Hexagonal W2TiTe6 from first principles

This crystal was built from W2MoS6 (P-6m2) by replacing Mo by Ti, then replacing S by Te.

We optimised the atoms and lattice with plane-wave r2SCAN+rVV10 in our DFT code, keeping the symmetry. We then ran LDA (VASP) on the result. For comparison we relaxed it with rVV10 (our DFT code).

Computing times, on virtual CPUs of a shared AMD EPYC server
Method | k-points | One run
r2SCAN+rVV10 (our DFT code) | 10×10×2 | 90 s on 1 CPU
r2SCAN+rVV10 (VASP) | 10×10×2 | not given
rVV10 (our DFT code) | 10×10×2 | 67 s on 1 CPU
LDA (VASP) | 10×10×2 | not given
MS1 (VASP) | 10×10×2 | not given
LAK (VASP) | 10×10×2 | not given
HSE06 (our DFT code) | 10×10×2 | 57 s on 8 CPUs
PBEsol+DMFT (w2dynamics) | 10×10×2 | not given
One run is the wall time to compute the 9-atom cell from scratch, at fixed geometry with those k-points, plus any analysis of its bands, orbitals and charges, which differs between methods. DMFT's k-points and times are for primitive cells, which can have fewer atoms, and one run covers its bands and all the iterations of its loop.

The density of states is a broadened average over interpolated bands, and can be 20% or more from the value at the Fermi level itself.

The crystal is hexagonal (P-6m2). Its primitive cell in extended XYZ format, in Å:
9
Lattice="3.6001 0 0 -1.8001 3.1178 0 0 0 21.8899" pbc="T T T"
Te 0 0 1.803
Te 0 0 20.086
Te 0 2.079 5.273
Te 0 2.079 16.617
Te 0 2.079 8.824
Te 0 2.079 13.066
Ti 0 2.079 0
W 0 0 7.048
W 0 0 14.842

Property | r2SCAN+rVV10 | rVV10 | LDA
Formation energy (eV/atom) | −0.270 | −0.137 | n/a
Volume per atom (Å³) | 27.30 | 28.00 | n/a
Density of states at E_F (states/eV per atom) | 0.17 | 0.25 | 0.27
Highest phonon at Γ (cm⁻¹) | n/a | 269 | n/a

It has no band gap in r2SCAN+rVV10, and the states at the Fermi level are mainly Ti d, W d and Te p. Dynamical mean-field theory (PBEsol+DMFT in w2dynamics; U = 3.7 eV and J = 0.57 eV on Ti d; a static U of 2 eV on Te p) describes the paramagnet at 600 K. Such results depend on U and J, and some true Mott insulators stay metals. The paramagnet is a Fermi liquid. It has a mass enhancement of 1.1 and no large unscreened d moment.

At 0 K, rVV10 finds a vibration that is very soft or unstable.